Relaxed structures: Na3WN3

In Na3WN3, one Na atom in 12 (site 4 of 6) was replaced by Ca or Cd. All runs used one cell of 28 atoms, in which the atoms and the lattice relaxed.

Na3WN3 (Cc), relaxed in PBE (VASP):
{"group": "Cc", "cell": {"a": 13.84, "b": 11.116, "c": 6.431, "beta": 117.13}, "sites": [["N", "4a", 0.149, 0.202, 0.5492], ["N", "4a", 0.2031, 0.3708, 0.228], ["N", "4a", 0.2536, 0.1102, 0.2536], ["N", "4a", 0.3958, 0.2736, 0.6659], ["N", "4a", 0.4637, 0.3675, 0.1633], ["N", "4a", 0.4956, 0.1081, 0.093], ["Na", "4a", 0.0094, 0.2859, 0.97], ["Na", "4a", 0.1202, 0.485, 0.4286], ["Na", "4a", 0.1363, 0.02, 0.867], ["Na", "4a", 0.2662, 0.2639, 0.9676], ["Na", "4a", 0.3768, 0.0164, 0.6929], ["Na", "4a", 0.3859, 0.4639, 0.3939], ["W", "4a", 0.0008, 0.2387, 0.4915], ["W", "4a", 0.2488, 0.2403, 0.4238]]}

Ca substituting for Na (site 4 of 6) in Na3WN3 (Cc), 1 in 12, relaxed in PBE (VASP):
28
Lattice="-2.9729 -0.0035 5.7347 7.1489 -5.4489 0.0758 7.1515 5.4516 0.0706" pbc="T T T"
Na 7.091 -2.661 0.092
N 5.218 2.84 0.133
Ca 5.245 0.224 0.351
Na 10.397 2.832 0.437
W 10.466 -2.704 0.57
Na 12.081 0.016 0.748
Na 1.08 -0.108 1.297
N 3.133 1.098 1.316
N 10.023 -1.297 1.672
Na 8.149 0.14 1.739
N 7.957 2.782 1.831
N 6.433 -4.115 1.985
N 6.074 -1.084 2.078
W 5.667 -2.706 2.886
Na 5.551 2.726 2.935
N 3.729 -2.896 3.006
Na 3.723 -0.215 3.211
Na 8.931 -2.833 3.288
W 1.837 -2.734 3.411
Na 10.618 0.007 3.632
Na -0.444 0.105 4.158
N 1.585 -1.17 4.378
Na 6.549 -0.115 4.519
N 8.5 1.242 4.464
N 6.445 -2.672 4.659
N 4.947 4.087 4.819
N 4.504 1.034 5.108
W 4.192 2.722 5.796

Cd substituting for Na (site 4 of 6) in Na3WN3 (Cc), 1 in 12, relaxed in PBE (VASP):
28
Lattice="-2.8739 -0.0038 5.6528 6.9371 -5.5787 0.0866 6.9377 5.5798 0.0801" pbc="T T T"
W 6.909 2.929 0.143
Na 6.819 -2.392 0.201
Na 3.115 -2.59 0.328
Cd 5.017 0.154 0.402
Na 1.333 0.423 0.521
W 10.265 -2.614 0.558
Na 11.545 0.281 0.951
N 9.559 -1.248 1.545
N 3.41 1.431 1.537
N 6.499 -4.083 1.927
Na 7.712 0.19 1.89
N 7.593 2.995 1.951
N 5.699 -1.176 2.255
N 3.628 -3.425 2.789
W 5.497 -2.901 2.921
Na 5.339 2.335 3.051
Na 1.737 2.547 3.118
Na 3.572 -0.195 3.233
Na -0.138 -0.446 3.346
W 8.777 2.637 3.445
Na 10.103 -0.279 3.799
N 8.092 1.214 4.364
N 1.882 -1.453 4.466
N 6.171 -2.914 4.726
Na 6.223 -0.198 4.696
N 5.082 4.034 4.777
N 4.182 1.163 5.184
N 2.207 3.55 5.567
